Relaxed structures: LaAu

Films of LaAu with (010) faces were cut to different thicknesses. Each has the bulk's composition, and bare surfaces. The in-plane lattice was held at the bulk's, and all atoms relaxed.

LaAu (Cmcm), relaxed in revPBE (SIESTA):
{"group": "Cmcm", "cell": {"a": 4.053, "b": 11.594, "c": 4.83}, "sites": [["Au", "4c", 0, 0.4137, 0.75], ["La", "4c", 0, 0.1363, 0.75]]}

The (010) surface of LaAu (Cmcm), 5.7 Å film, relaxed in revPBE (SIESTA):
4
Lattice="4.8295 0 0 0 4.0534 0 0 0 16.0944" pbc="T T F"
La 3.622 2.027 6.515
Au 1.207 0 7.112
Au 3.622 0 8.983
La 1.207 2.027 9.579

The (010) surface of LaAu (Cmcm), 11.4 Å film, relaxed in revPBE (SIESTA):
8
Lattice="4.8295 0 0 0 4.0534 0 0 0 21.7775" pbc="T T F"
La 3.622 2.027 6.485
Au 1.207 0 7.024
Au 3.622 0 8.982
La 1.207 2.027 9.575
La 3.622 0 12.202
Au 1.207 2.027 12.795
Au 3.622 2.027 14.754
La 1.207 0 15.293

The (010) surface of LaAu (Cmcm), 17.0 Å film, relaxed in revPBE (SIESTA):
12
Lattice="4.8295 0 0 0 4.0534 0 0 0 27.4605" pbc="T T F"
La 3.622 2.027 6.413
Au 1.207 0 6.967
Au 3.622 0 8.922
La 1.207 2.027 9.511
La 3.622 0 12.145
Au 1.207 2.027 12.728
Au 3.622 2.027 14.732
La 1.207 0 15.316
La 3.622 2.027 17.95
Au 1.207 0 18.538
Au 3.622 0 20.494
La 1.207 2.027 21.048

The (010) surface of LaAu (Cmcm), 22.7 Å film, relaxed in revPBE (SIESTA):
16
Lattice="4.8295 0 0 0 4.0534 0 0 0 33.1436" pbc="T T F"
La 3.622 2.027 6.356
Au 1.207 0 6.905
Au 3.622 0 8.862
La 1.207 2.027 9.45
La 3.622 0 12.082
Au 1.207 2.027 12.669
Au 3.622 2.027 14.673
La 1.207 0 15.252
La 3.622 2.027 17.891
Au 1.207 0 18.47
Au 3.622 0 20.474
La 1.207 2.027 21.061
La 3.622 0 23.694
Au 1.207 2.027 24.282
Au 3.622 2.027 26.239
La 1.207 0 26.788
